Rb2LiCrF6 (Fm-3m)

The starting structure is that of Cs2LiInF6 (Fm-3m), with In replaced by Cr, and Cs replaced by Rb.

VASP relaxed the atoms and the lattice in PBE+U, with PBE PAW potentials (Li_sv, F, Cr_pv, Rb_sv), a 520 eV cutoff, Gaussian smearing of 0.05 eV, U = 3.7 eV on Cr d and 5×5×5 k-points along the computed cell's own vectors. r2SCAN was run once at that geometry, with no U, from the same starting spins. Its potential for Cr has the 3p shell in the core. The spins are collinear and spin–orbit coupling is left out, so no moment has an orbital part. An atom's moment is the part within a sphere round it, so the atoms' moments needn't add up to the cell's. In a test, such moments on V to Ni lay typically 0.2 to 0.4 μB from measured ordered moments. In a test, a search of spin orders like the one below ended with antiparallel spins for three in four known antiferromagnets, and with parallel ones for seven in eight ferromagnets.

Computing times, on virtual CPUs of a shared Intel Xeon server
Method | k-points | Work | Runs | Total CPU time
PBE+U (VASP) | 5×5×5 | 1 cell of 10 atoms, relaxed | 5 | 1.7 h
r2SCAN (VASP) | 5×5×5 | 1 cell of 10 atoms, fixed geometry | 1 | 10 min
A total includes any relaxation, mostly from another method's geometry, and further runs for band edges, spin states, other properties or references, whose cells and meshes can differ.

The PBE+U formation energy is against the pure elements, each relaxed by the same method but with no U on Cr. It includes the fitted corrections of Wang et al. (2021) that the Materials Project uses: −0.462 eV for each F and −1.999 eV for each Cr. In a test on known compounds, such values lay typically 0.05 eV per atom from measured enthalpies, and over 0.18 in one case of ten. It doesn't show whether the crystal is stable against other compounds.

The crystal is cubic, Fm-3m (No. 225), with a = 8.337 Å. These and the sites are of the conventional cell, and the computed one has 10 atoms.

Element | Site | Position | Spin moment in PBE+U (μB) | Spin moment in r2SCAN (μB)
Li | 4b | 0, 0, 1/2 | 0.00 | 0.00
F | 24e | 0, 0, 0.2361 | 0.00 | 0.01
Cr | 4a | 0, 0, 0 | 2.91 | 2.86
Rb | 8c | 1/4, 1/4, 1/4 | 0.00 | 0.00

Property | Method and value
Net spin moment of the 10-atom cell | PBE+U gives 3.00 μB, r2SCAN gives 3.00 μB
Formation energy | PBE+U gives −3.133 eV/atom
Volume | PBE+U gives 14.49 Å³ per atom

In PBE+U the state given has parallel spins, and a gap at the computed k-points. Its spins started with sizes of 4 μB on Cr. The crystal was first relaxed from a start with parallel spins, and two other patterns of signs were then tried at that geometry. The first state is the one given. The nearest other had antiparallel spins that cancel, and lay within 1 meV per atom of Cr of it, above or below. So small a difference leaves the true order open. The relaxation kept the symmetry of the atoms and their starting spins. Any distortions of under 0.02 Å were then averaged out.